Relaxed structures: SrMg2

Films of SrMg2 with (10-10) faces were cut to different thicknesses. Each has the bulk's composition, and bare surfaces. The in-plane lattice was held at the bulk's, and all atoms relaxed.

The (10-10) surface of SrMg2 (P63/mmc), 5.6 Å film, relaxed in PBE (VASP):
12
Lattice="6.5085 0 0 0 10.2534 0 0 0 16.7446" pbc="T T F"
Mg 3.254 7.69 6.41
Sr 0 5.602 6.454
Sr 0 9.778 6.454
Mg 1.567 2.563 7.761
Mg 4.941 2.563 7.761
Mg 3.254 0 8.372
Mg 3.254 5.127 8.372
Mg 1.567 7.69 8.983
Mg 4.941 7.69 8.983
Sr 0 0.475 10.29
Mg 3.254 2.563 10.334
Sr 0 4.651 10.29

The (10-10) surface of SrMg2 (P63/mmc), 11.2 Å film, relaxed in PBE (VASP):
24
Lattice="6.5085 0 0 0 10.2534 0 0 0 22.3597" pbc="T T F"
Sr 0 5.668 6.506
Sr 0 9.713 6.506
Mg 3.254 7.69 6.557
Mg 1.639 2.563 7.607
Mg 4.869 2.563 7.607
Mg 3.254 0.011 8.384
Mg 3.254 5.116 8.384
Mg 1.593 7.69 9.25
Mg 4.915 7.69 9.25
Sr 0 0.619 10.279
Mg 3.254 2.563 10.345
Sr 0 4.508 10.279
Mg 0 7.69 12.015
Sr 3.254 5.746 12.081
Sr 3.254 9.635 12.081
Mg 1.661 2.563 13.11
Mg 4.848 2.563 13.11
Mg 0 5.137 13.976
Mg 0 10.243 13.976
Mg 1.615 7.69 14.753
Mg 4.893 7.69 14.753
Mg 0 2.563 15.803
Sr 3.254 0.541 15.854
Sr 3.254 4.586 15.854

The (10-10) surface of SrMg2 (P63/mmc), 16.8 Å film, relaxed in PBE (VASP):
36
Lattice="6.5085 0 0 0 10.2534 0 0 0 27.9749" pbc="T T F"
Sr 0 5.676 6.463
Mg 3.254 7.69 6.532
Sr 0 9.704 6.463
Mg 1.631 2.563 7.585
Mg 4.878 2.563 7.585
Mg 3.254 0.003 8.384
Mg 3.254 5.124 8.384
Mg 1.594 7.69 9.262
Mg 4.914 7.69 9.262
Sr 0 0.605 10.243
Sr 0 4.522 10.243
Mg 3.254 2.563 10.323
Sr 3.254 5.756 12.094
Mg 0 7.69 12.084
Sr 3.254 9.625 12.094
Mg 1.621 2.563 13.068
Mg 4.888 2.563 13.068
Mg 0 0 13.987
Mg 0 5.127 13.987
Mg 1.621 7.69 14.906
Mg 4.888 7.69 14.906
Sr 3.254 0.629 15.881
Mg 0 2.563 15.891
Sr 3.254 4.498 15.881
Sr 0 5.732 17.732
Mg 3.254 7.69 17.652
Sr 0 9.648 17.732
Mg 1.594 2.563 18.713
Mg 4.914 2.563 18.713
Mg 3.254 5.13 19.591
Mg 3.254 10.25 19.591
Mg 1.631 7.69 20.39
Mg 4.878 7.69 20.39
Mg 3.254 2.563 21.443
Sr 0 0.549 21.512
Sr 0 4.577 21.512
